Relaxed structures from a DFT study of In2O3 (Ia-3) with Hf on 3.12% of the In sites (9.5×10²⁰ cm⁻³); periodic array of neutral dopants, site beside 6 O, at the undoped r2SCAN lattice

They can include metastable forms, forms that only their symmetry keeps from distorting, and reference structures, such as a clean host or a free molecule. Many lattices were held, and may come from another functional.

A doped cell (1 Hf, 31 In and 48 O atoms), relaxed in r2SCAN on the undoped crystal's lattice:
80
Lattice="10.1568 0 0 0 10.1568 0 0 0 10.1568" pbc="T T T"
Hf 0 0 0
In 5.078 0 0
In 7.607 2.203 0.002
In 2.548 2.888 0.014
In 0 5.078 0
In 5.078 5.078 0
O 8.77 8.859 0.878
O 3.673 1.346 0.969
O 6.51 3.744 0.973
O 1.417 6.455 0.974
O 9.278 1.386 1.298
O 0.969 3.673 1.346
O 6.046 6.514 1.334
O 4.083 8.74 1.343
O 6.455 0.974 1.417
O 3.739 4.116 1.429
O 8.813 6.074 1.416
O 1.298 9.278 1.386
In 5.085 2.549 2.204
In 0.002 7.607 2.203
In 2.888 0.014 2.548
In 2.204 5.085 2.549
In 7.277 5.089 2.541
In 7.954 10.155 2.55
In 0.014 2.548 2.888
In 5.068 7.616 2.88
O 8.823 4.11 3.643
O 6.413 9.184 3.647
O 1.346 0.969 3.673
O 4.116 1.429 3.739
O 6.053 3.658 3.738
O 3.738 6.053 3.658
O 0.973 6.51 3.744
O 9.183 8.739 3.702
O 8.74 1.343 4.083
O 1.429 3.739 4.116
O 6.499 6.419 4.103
O 3.643 8.823 4.11
In 0 0 5.078
In 5.078 0 5.078
In 2.549 2.204 5.085
In 7.616 2.88 5.068
In 0 5.078 5.078
In 5.078 5.078 5.078
In 2.541 7.277 5.089
In 7.608 7.953 5.072
O 6.514 1.334 6.046
O 8.728 6.418 6.041
O 3.658 3.738 6.053
O 1.416 8.813 6.074
O 9.184 3.647 6.413
O 4.103 6.499 6.419
O 6.041 8.728 6.418
O 3.744 0.973 6.51
O 0.974 1.417 6.455
O 6.419 4.103 6.499
O 1.334 6.046 6.514
O 8.81 9.188 6.483
In 5.089 2.541 7.277
In 10.143 7.609 7.268
In 2.203 0.002 7.607
In 2.88 5.068 7.616
In 7.953 5.072 7.608
In 7.268 10.143 7.609
In 10.155 2.55 7.954
In 5.072 7.608 7.953
O 1.343 4.083 8.74
O 6.418 6.041 8.728
O 3.702 9.183 8.739
O 8.859 0.878 8.77
O 6.074 1.416 8.813
O 4.11 3.643 8.823
O 9.188 6.483 8.81
O 0.878 8.77 8.859
O 8.739 3.702 9.183
O 3.647 6.413 9.184
O 6.483 8.81 9.188
O 1.386 1.298 9.278
In 7.609 7.268 10.143
In 2.55 7.954 10.155

A doped cell (1 Hf, 31 In and 48 O atoms), relaxed in r2SCAN on the undoped crystal's lattice:
80
Lattice="10.1568 0 0 0 10.1568 0 0 0 10.1568" pbc="T T T"
In 0.005 0.01 0.007
In 2.538 2.875 0.006
In 0.01 5.085 0.008
In 5.071 5.073 0.006
In 7.617 7.288 0.02
In 2.546 7.961 0.005
In 5.076 10.152 0.003
O 3.654 1.338 0.97
O 6.509 3.739 0.973
O 1.428 6.42 0.967
O 8.737 8.824 0.971
O 9.179 1.442 1.33
O 0.96 3.656 1.334
O 6.052 6.498 1.323
O 4.112 8.729 1.339
O 6.417 0.968 1.423
O 3.738 4.103 1.428
O 8.82 6.045 1.409
O 1.341 9.189 1.427
In 5.079 2.536 2.202
In 0.006 7.624 2.199
In 2.883 0 2.539
In 7.955 0 2.539
In 2.2 5.078 2.539
In 7.281 5.078 2.54
In 0.006 2.533 2.879
In 5.079 7.621 2.878
O 1.341 0.968 3.652
O 4.112 1.427 3.74
O 8.82 4.111 3.67
O 3.738 6.053 3.65
O 0.961 6.501 3.744
O 9.179 8.714 3.749
O 6.417 9.189 3.656
O 6.052 3.659 3.756
O 8.737 1.333 4.107
O 1.427 3.736 4.111
O 6.509 6.418 4.106
O 3.655 8.819 4.108
In 5.077 0.005 5.076
In 2.546 2.196 5.074
In 7.617 2.869 5.059
In 0.01 5.073 5.07
In 5.071 5.084 5.073
In 2.539 7.282 5.073
In 7.607 7.959 5.081
In 0.005 10.147 5.071
O 6.5 1.369 6.058
O 3.674 3.738 6.052
O 8.651 6.35 6.131
O 1.425 8.815 6.054
O 0.964 1.427 6.406
O 4.101 6.5 6.418
O 6.048 8.743 6.42
O 3.736 0.97 6.502
O 9.149 3.684 6.453
O 1.314 6.05 6.506
O 8.817 9.158 6.507
O 6.457 4.167 6.558
In 5.066 2.532 7.285
In 0.014 7.633 7.289
In 2.201 0 7.617
In 7.279 0 7.618
In 2.875 5.078 7.618
Hf 7.958 5.078 7.618
In 0.014 2.524 7.946
In 5.066 7.625 7.951
O 8.817 0.999 8.728
O 1.313 4.107 8.729
O 6.458 5.991 8.677
O 3.736 9.187 8.733
O 6.048 1.414 8.816
O 4.101 3.657 8.817
O 9.149 6.473 8.782
O 0.965 8.731 8.828
O 8.648 3.808 9.104
O 1.425 1.342 9.181
O 3.674 6.419 9.184
O 6.5 8.787 9.178
In 7.607 2.197 10.155
